Tetragonal Mg4S2SeTe from first principles

This crystal was modelled from Pb4S2SeTe (P4/mmm; itself made from Pb2STe by substitution) by replacing Pb by Ge, then replacing Ge by Mg.

We optimised the atoms and lattice with plane-wave r2SCAN in VASP, keeping the symmetry. We then ran the hybrid HSE06 (VASP) and HLE17 (VASP) on the result. For comparison we relaxed it with PBEsol (VASP).

Computing times, on virtual CPUs of a shared Intel Xeon server
Method | k-points | One run
r2SCAN (VASP) | 10×10×4 | not given
PBEsol (VASP) | 10×10×4 | not given
rSCAN (GPAW) | 10×10×4 | 5.2 min on 8 CPUs
HLE17 (VASP) | 10×10×4 | not given
HSE06 (VASP) | 6×6×2 | not given
One run is the wall time to compute the 8-atom cell from scratch, at fixed geometry with those k-points, plus any analysis of its bands, orbitals and charges, which differs between methods.

A machine-learned potential finds that this structure, once disturbed, distorts and gains at least 11 meV per atom. Spin-orbit coupling is left out of the properties listed below, though the crystal holds Te. The formation energy's elemental references include the S8 molecule. Optical values are for the mean permittivity over polarisations, from direct transitions, broadened by 0.1 eV or more, and lack excitons, local fields and phonons. They have a k-mesh of their own (20×20×8), which can leave them a few per cent off. For HSE06 they come from the transitions of r2SCAN, all moved by the difference between the direct gaps, which can jump by a few tenths of an eV where that gap changes its k-point or its bands. The onset of absorption is not the band gap. In tests on known crystals, it was typically 23% too low in PBEsol and 8% too low in r2SCAN, but 9% too high with the hybrid HSE06. In tests on transparent crystals, the index at 589 nm was typically 11% too high in PBEsol and 6% too high in r2SCAN, and 3 or 4% off with the hybrid HSE06. In tests on known crystals, the index and extinction at 193 nm were typically 0.1 off, and at times 0.6. A method whose gap is too narrow can find absorption in a crystal that is really transparent at that wavelength. HLE17 is the meta-GGA TPSS with its exchange raised by a quarter and its correlation halved, for band gaps.

The crystal is tetragonal (P4/mmm). Its primitive cell in POSCAR format:
Mg4S2SeTe
1.0
3.8895 0 0
0 3.8895 0
0 0 10.8964
S Se Te Mg
2 1 1 4
Direct
0 0 0.2424
0 0 0.7576
0.5 0.5 0
0.5 0.5 0.5
0 0 0
0.5 0.5 0.2381
0 0 0.5
0.5 0.5 0.7619

Property | r2SCAN | HSE06 | PBEsol | HLE17
Band gap (eV) | 2.00 | 2.17 | 1.40 | 2.05
Formation energy (eV/atom) | −1.355 | n/a | −1.176 | n/a
Volume per atom (Å³) | 20.61 | n/a | 20.36 | n/a
Onset of strong absorption (10 per μm), in eV | 4.16 | 4.35 | 3.52 | n/a
Reflectance at 589 nm (%) | 19.5 | 18.8 | 23.9 | n/a
Refractive index at 589 nm | 2.58 | 2.53 | 2.91 | n/a
Extinction coefficient at 193 nm | 2.35 | 2.41 | 2.22 | n/a
Harmonic-mean electron mass (m_e) | n/a | n/a | 0.292 | 0.335

In r2SCAN the gap is indirect; the valence edge is mainly Te p and S p; the conduction edge is mainly Mg s.